Relaxed structures: TiSnS2Se2

In TiSnS2Se2, every Ti atom was replaced by V, Hf or Pt. Each began in the structure of TiSnS2Se2, and the atoms and the lattice relaxed within its symmetry.

TiSnS2Se2 (P3m1), relaxed in PBE+D3(BJ) (VASP):
{"group": "P3m1", "cell": {"a": 3.606, "c": 11.671}, "sites": [["S", "1c", "2/3", "1/3", 0.1339], ["S", "1c", "2/3", "1/3", 0.6168], ["Se", "1a", 0, 0, 0.3746], ["Se", "1a", 0, 0, 0.8621], ["Sn", "1b", "1/3", "2/3", 0.0047], ["Ti", "1b", "1/3", "2/3", 0.508]]}

VSnS2Se2 (P3m1), spin-polarized, unstable to distortion according to a learned potential, relaxed in PBE+D3(BJ) (VASP):
{"group": "P3m1", "cell": {"a": 3.553, "c": 11.564}, "sites": [["S", "1c", "2/3", "1/3", 0.1356], ["S", "1c", "2/3", "1/3", 0.6164], ["Se", "1a", 0, 0, 0.3771], ["Se", "1a", 0, 0, 0.8578], ["Sn", "1b", "1/3", "2/3", 0.0035], ["V", "1b", "1/3", "2/3", 0.5095]]}

HfSnS2Se2 (P3m1), relaxed in PBE+D3(BJ) (VASP):
{"group": "P3m1", "cell": {"a": 3.701, "c": 11.888}, "sites": [["Hf", "1b", "1/3", "2/3", 0.5049], ["S", "1c", "2/3", "1/3", 0.13], ["S", "1c", "2/3", "1/3", 0.6213], ["Se", "1a", 0, 0, 0.3692], ["Se", "1a", 0, 0, 0.8688], ["Sn", "1b", "1/3", "2/3", 0.0059]]}

HfSnS2Se2 (P3m1), held on the lattice of TiSnS2Se2, relaxed in PBE+D3(BJ) (VASP):
{"group": "P3m1", "cell": {"a": 3.605, "c": 11.665}, "sites": [["Hf", "1b", "1/3", "2/3", 0.5051], ["S", "1c", "2/3", "1/3", 0.1341], ["S", "1c", "2/3", "1/3", 0.6271], ["Se", "1a", 0, 0, 0.3642], ["Se", "1a", 0, 0, 0.8639], ["Sn", "1b", "1/3", "2/3", 0.0056]]}
